Na6SnS4 (P63mc)

Na6SnS4 was modelled from Na6FeS4 (P63mc) by replacing Fe by Sn.

Method
r2SCAN: meta-GGA DFT (VASP), gave the structure
HSE06: hybrid DFT (VASP), at the r2SCAN geometry
PBEsol: plane-wave DFT (VASP), relaxed for itself
PET-OMat-S: machine-learned potential, relaxed for itself

Computing times, on virtual CPUs of a shared Intel Xeon server
Method | k-points | One run
r2SCAN (VASP) | 4×4×5 | not given
r2SCAN (GPAW) | 4×4×5 | 19 min on 8 CPUs
PBEsol (VASP) | 4×4×5 | not given
HSE06 (VASP) | 4×4×6 | not given
PET-OMat-S | n/a | under 1 s on 1 CPU
One run is the wall time to compute the 22-atom cell from scratch, at fixed geometry with those k-points, plus any analysis of its bands, orbitals and charges, which differs between methods. HSE06 (VASP) takes its exact exchange from every second k-point along each axis.

A machine-learned potential finds that this structure, once disturbed, distorts and gains at least 57 meV per atom. The formation energy's elemental references include the S8 molecule.

Structure
The crystal is hexagonal, P63mc (No. 186), with a = 9.462 Å, c = 6.994 Å. Its sites are Na 6c (0.2780, 0.1390, 0.488), 6c (0.0737, 0.5369, 0.343); S 2b (1/3, 2/3, 0.091), 6c (0.3481, 0.1741, 0.093); Sn 2b (2/3, 1/3, 0.211). Sn has 4 S at 2.66 to 2.74 Å.

Stability
At 0 K, PET-OMat-S finds it unstable, with imaginary vibration at the zone centre (down to 28i cm⁻¹).

Properties
Method | Band gap (eV) | Formation energy (eV/atom) | Volume per atom (Å³) | Harmonic-mean electron mass (m_e)
r2SCAN | 1.49 | −1.030 | 24.65 | 0.444
HSE06 | 1.73 | n/a | n/a | n/a
PBEsol | 1.05 | −0.871 | 24.49 | 0.428
PET-OMat-S | n/a | −0.882 | 25.44 | n/a

In r2SCAN the gap is indirect; the valence edge is mainly S p and Sn s; the conduction edge is mainly Na s and S s.